Sn2BiSb3Te8 (Cm)

The starting structure is that of SnSb2Te4 (R-3m), with 1/4 of the Sb replaced by Bi in one ordered arrangement.

VASP relaxed the cell in rev-vdW-DF2, with PBE PAW potentials (Sn_d, Sb, Te, Bi_d), a 450 eV cutoff, Gaussian smearing of 0.02 eV. That geometry also served for the hybrid HSE06@PBE (GPAW) and GLLB-SC (GPAW).

Computing times, on virtual CPUs of a shared server
Method | k-points | One run
rev-vdW-DF2 (VASP) | 5×3×5 | not given
GLLB-SC (GPAW) | 5×3×5 | 7.8 min on 6 CPUs
HSE06@PBE (GPAW) | 3×2×3 | 20 min on 6 CPUs
One run is the wall time to compute the 14-atom cell from scratch, at fixed geometry with those k-points, plus any analysis of its bands, orbitals and charges, which differs between methods.

The HSE06@PBE k-mesh misses a band edge, which was reached by a step of 0.28 eV along the rev-vdW-DF2 bands. Spin-orbit coupling is left out of the properties listed below, though the crystal holds Bi and Te.

Property | Method and value
Band gap (eV) | rev-vdW-DF2 gives 0.13, HSE06@PBE gives 0.29, GLLB-SC gives 0.39
Formation energy (eV/atom) | rev-vdW-DF2 gives −0.198
Volume per atom (Å³) | rev-vdW-DF2 gives 32.99
Harmonic-mean electron mass (m_e) | GLLB-SC gives 0.120

The rev-vdW-DF2 gap is so narrow that the bands may be crossed or inverted.

Monoclinic, Cm (No. 8), with a = 27.801 Å, b = 4.387 Å, c = 7.607 Å, β = 95.3°
Sn 2a (0.9997, 0, 0.000), 2a (0.5020, 0, 0.501)
Sb 2a (0.8591, 0, 0.285), 2a (0.6403, 0, 0.214), 2a (0.1398, 0, 0.714)
Te 2a (0.2983, 0, 0.425), 2a (0.1999, 0, 0.067), 2a (0.0690, 0, 0.356), 2a (0.4321, 0, 0.147), 2a (0.7974, 0, 0.939), 2a (0.7006, 0, 0.568), 2a (0.5688, 0, 0.858), 2a (0.9329, 0, 0.641)
Bi 2a (0.3600, 0, 0.787)